Relaxed structures: W3Mo

One point defect at a time was put into W3Mo: H interstitial; C interstitial; O interstitial. The perfect cell has 32 atoms. Its lattice was held, and the atoms relaxed.

W3Mo (P4/mmm), relaxed in r2SCAN:
{"group": "P4/mmm", "cell": {"a": 4.472, "c": 3.168}, "sites": [["Mo", "1c", 0.5, 0.5, 0], ["W", "1a", 0, 0, 0], ["W", "2e", 0, 0.5, 0.5]]}

W3Mo (P4/mmm), relaxed in r2SCAN+D3(BJ)-ATM:
{"group": "P4/mmm", "cell": {"a": 4.464, "c": 3.162}, "sites": [["Mo", "1c", 0.5, 0.5, 0], ["W", "1a", 0, 0, 0], ["W", "2e", 0, 0.5, 0.5]]}

A neutral H interstitial in W3Mo (P4/mmm), 32-atom cell, relaxed in r2SCAN:
{"group": "Fmm2", "cell": {"a": 12.65, "b": 12.673, "c": 12.65}, "sites": [["H", "4a", 0, 0, 0.6867], ["Mo", "8c", 0, 0.1247, 0.1248], ["Mo", "8c", 0, 0.129, 0.6229], ["Mo", "16e", 0.2494, 0.1253, 0.3755], ["W", "8c", 0, 0.1251, 0.3747], ["W", "8c", 0, 0.1254, 0.8755], ["W", "8d", 0.1245, 0, 0.2501], ["W", "8d", 0.125, 0, 0.0005], ["W", "8d", 0.1256, 0, 0.4993], ["W", "8d", 0.1296, 0, 0.7525], ["W", "16e", 0.1251, 0.2498, 0.2501], ["W", "16e", 0.1253, 0.2494, 0.9996], ["W", "16e", 0.2499, 0.1251, 0.125]]}

A neutral H interstitial in W3Mo (P4/mmm), 32-atom cell, relaxed in PBEsol:
{"group": "Fmm2", "cell": {"a": 12.588, "b": 12.601, "c": 12.588}, "sites": [["H", "4a", 0, 0, 0.6861], ["Mo", "8c", 0, 0.1247, 0.1248], ["Mo", "8c", 0, 0.1293, 0.6227], ["Mo", "16e", 0.2493, 0.1254, 0.3756], ["W", "8c", 0, 0.1251, 0.3747], ["W", "8c", 0, 0.1253, 0.8754], ["W", "8d", 0.1245, 0, 0.2502], ["W", "8d", 0.125, 0, 0.0004], ["W", "8d", 0.1255, 0, 0.4994], ["W", "8d", 0.1299, 0, 0.7528], ["W", "16e", 0.1252, 0.2498, 0.2501], ["W", "16e", 0.1254, 0.2493, 0.9995], ["W", "16e", 0.2499, 0.1252, 0.125]]}

A neutral H interstitial in W3Mo (P4/mmm), 32-atom cell, relaxed in r2SCAN+D3(BJ)-ATM:
{"group": "Fmm2", "cell": {"a": 12.627, "b": 12.646, "c": 12.627}, "sites": [["H", "4a", 0, 0, 0.6867], ["Mo", "8c", 0, 0.1247, 0.1248], ["Mo", "8c", 0, 0.129, 0.6229], ["Mo", "16e", 0.2494, 0.1253, 0.3755], ["W", "8c", 0, 0.1251, 0.3747], ["W", "8c", 0, 0.1254, 0.8754], ["W", "8d", 0.1245, 0, 0.2501], ["W", "8d", 0.125, 0, 0.0004], ["W", "8d", 0.1256, 0, 0.4993], ["W", "8d", 0.1296, 0, 0.7526], ["W", "16e", 0.1251, 0.2498, 0.2501], ["W", "16e", 0.1253, 0.2494, 0.9996], ["W", "16e", 0.2499, 0.1251, 0.125]]}

A neutral C interstitial in W3Mo (P4/mmm), 32-atom cell, relaxed in r2SCAN:
{"group": "I4/mmm", "cell": {"a": 8.945, "c": 12.673}, "sites": [["C", "2b", 0, 0, 0.5], ["Mo", "4e", 0, 0, 0.1195], ["Mo", "4e", 0, 0, 0.3472], ["Mo", "8g", 0, 0.5, 0.1239], ["W", "8i", 0, 0.252, 0], ["W", "8j", 0, 0.2436, 0.5], ["W", "16m", 0.2494, 0.2494, 0.3745], ["W", "16n", 0, 0.2536, 0.2467]]}

A neutral C interstitial in W3Mo (P4/mmm), 32-atom cell, relaxed in PBEsol:
{"group": "I4/mmm", "cell": {"a": 8.901, "c": 12.601}, "sites": [["C", "2a", 0, 0, 0], ["Mo", "4e", 0, 0, 0.1535], ["Mo", "4e", 0, 0, 0.3807], ["Mo", "8g", 0, 0.5, 0.1239], ["W", "8i", 0, 0.243, 0], ["W", "8j", 0, 0.2523, 0.5], ["W", "16m", 0.2493, 0.2493, 0.1256], ["W", "16n", 0, 0.254, 0.2534]]}

A neutral C interstitial in W3Mo (P4/mmm), 32-atom cell, relaxed in r2SCAN+D3(BJ)-ATM:
{"group": "I4/mmm", "cell": {"a": 8.928, "c": 12.646}, "sites": [["C", "2b", 0, 0, 0.5], ["Mo", "4e", 0, 0, 0.1195], ["Mo", "4e", 0, 0, 0.3471], ["Mo", "8g", 0, 0.5, 0.1239], ["W", "8i", 0, 0.2521, 0], ["W", "8j", 0, 0.2437, 0.5], ["W", "16m", 0.2494, 0.2494, 0.3745], ["W", "16n", 0, 0.2537, 0.2467]]}

A neutral O interstitial in W3Mo (P4/mmm), 32-atom cell, relaxed in r2SCAN:
{"group": "Fmm2", "cell": {"a": 12.65, "b": 12.673, "c": 12.65}, "sites": [["Mo", "8c", 0, 0.1218, 0.1255], ["Mo", "8c", 0, 0.1421, 0.6208], ["Mo", "16e", 0.2479, 0.1251, 0.3763], ["O", "4a", 0, 0, 0.677], ["W", "8c", 0, 0.1249, 0.3751], ["W", "8c", 0, 0.1259, 0.8781], ["W", "8d", 0.1237, 0, 0.2499], ["W", "8d", 0.1251, 0, 0.001], ["W", "8d", 0.1264, 0, 0.4966], ["W", "8d", 0.1345, 0, 0.755], ["W", "16e", 0.1255, 0.2496, 0.2508], ["W", "16e", 0.1257, 0.2474, 0.9994], ["W", "16e", 0.2497, 0.1253, 0.6251]]}

A neutral O interstitial in W3Mo (P4/mmm), 32-atom cell, relaxed in PBEsol:
{"group": "Fmm2", "cell": {"a": 12.588, "b": 12.601, "c": 12.588}, "sites": [["Mo", "8c", 0, 0.1224, 0.1252], ["Mo", "8c", 0, 0.1405, 0.6205], ["Mo", "16e", 0.2476, 0.1254, 0.3763], ["O", "4a", 0, 0, 0.6825], ["W", "8c", 0, 0.1251, 0.3749], ["W", "8c", 0, 0.1258, 0.8778], ["W", "8d", 0.1233, 0, 0.2498], ["W", "8d", 0.1252, 0, 0.0006], ["W", "8d", 0.1259, 0, 0.4969], ["W", "8d", 0.1368, 0, 0.7552], ["W", "16e", 0.1255, 0.2498, 0.2507], ["W", "16e", 0.1257, 0.2474, 0.9991], ["W", "16e", 0.2498, 0.1255, 0.6248]]}

A neutral O interstitial in W3Mo (P4/mmm), 32-atom cell, relaxed in r2SCAN+D3(BJ)-ATM:
{"group": "Fmm2", "cell": {"a": 12.627, "b": 12.646, "c": 12.627}, "sites": [["Mo", "8c", 0, 0.1218, 0.1255], ["Mo", "8c", 0, 0.1421, 0.6207], ["Mo", "16e", 0.2479, 0.1251, 0.3763], ["O", "4a", 0, 0, 0.677], ["W", "8c", 0, 0.1249, 0.3751], ["W", "8c", 0, 0.1259, 0.878], ["W", "8d", 0.1237, 0, 0.25], ["W", "8d", 0.1251, 0, 0.001], ["W", "8d", 0.1263, 0, 0.4967], ["W", "8d", 0.1346, 0, 0.755], ["W", "16e", 0.1255, 0.2496, 0.2508], ["W", "16e", 0.1257, 0.2474, 0.9993], ["W", "16e", 0.2497, 0.1253, 0.6251]]}
